Relaxed structures: MnF2

One point defect at a time was put into MnF2: F vacancy; Mn vacancy; Li interstitial. The perfect cell has 24 atoms. Its lattice was held, and the atoms relaxed.

MnF2 (P42/mnm), spin-polarized, relaxed in PBE (VASP):
{"group": "P4_2/mnm", "cell": {"a": 4.935, "c": 3.322}, "sites": [["F", "4g", 0.1965, 0.1965, 0.5], ["Mn", "2a", 0, 0, 0]]}

A neutral F vacancy in MnF2 (P42/mnm), 24-atom cell, spin-polarized, relaxed in PBE (VASP):
{"group": "Imm2", "cell": {"a": 6.979, "b": 13.289, "c": 6.979}, "sites": [["F", "2a", 0, 0, 0.3042], ["F", "2a", 0, 0, 0.6966], ["F", "2b", 0, 0.5, 0.7009], ["F", "4d", 0, 0.2501, 0.6979], ["F", "4d", 0, 0.2524, 0.3029], ["F", "8e", 0.1958, 0.3763, 0.0043], ["F", "8e", 0.2008, 0.1237, 0.9968], ["Mn", "2a", 0, 0, 0.0003], ["Mn", "2b", 0, 0.5, 0.0095], ["Mn", "4d", 0, 0.1267, 0.5019], ["Mn", "4d", 0, 0.2499, 0.998], ["Mn", "4d", 0, 0.3824, 0.4897]]}

A neutral Mn vacancy in MnF2 (P42/mnm), 24-atom cell, spin-polarized, relaxed in PBE (VASP):
23
Lattice="4.9347 -4.9347 0 -4.9347 -4.9347 0 0 4.9347 -6.6443" pbc="T T T"
Mn -0.015 -4.932 -6.592
F -0.871 -4.076 -5.155
F -4.093 -0.854 -5.155
Mn 2.452 -2.465 -4.962
F 0.934 -0.947 -5.011
F -0.964 0.952 -5.011
Mn -0.015 -4.932 -3.378
F 1.52 -3.397 -3.3
F 3.385 -1.532 -3.3
Mn -0.015 0.002 -3.339
F -3.555 -3.537 -2.99
F -1.41 -1.392 -2.99
F 0.927 -5.874 -1.743
F -0.957 -3.99 -1.743
Mn -2.482 -2.465 -1.713
Mn 2.452 -2.465 -1.486
F 3.993 -4.006 -1.376
F 0.911 -0.924 -1.376
F -1.362 -6.28 -0.179
F 1.332 -3.585 -0.179
Mn -0.015 -4.932 -0.061
F -3.387 -3.369 -0.031
F -1.578 -1.561 -0.031

A neutral Li interstitial in MnF2 (P42/mnm), 24-atom cell, spin-polarized, relaxed in PBE (VASP):
{"group": "C2", "cell": {"a": 9.869, "b": 13.289, "c": 6.979, "beta": 135.0}, "sites": [["F", "4c", 0.0409, 0.2471, 0.2901], ["F", "4c", 0.046, 0.9956, 0.2812], ["F", "4c", 0.0593, 0.5015, 0.3034], ["F", "4c", 0.0598, 0.7526, 0.309], ["F", "4c", 0.2367, 0.8796, 0.1909], ["F", "4c", 0.2478, 0.3734, 0.1882], ["F", "4c", 0.248, 0.6224, 0.8079], ["F", "4c", 0.2484, 0.1281, 0.7892], ["Li", "2a", 0, 0.9368, 0], ["Mn", "4c", 0.2287, 0.3703, 0.4639], ["Mn", "4c", 0.2357, 0.5048, 0.0073], ["Mn", "4c", 0.2404, 0.749, 0.9967], ["Mn", "4c", 0.2441, 0.126, 0.4843]]}
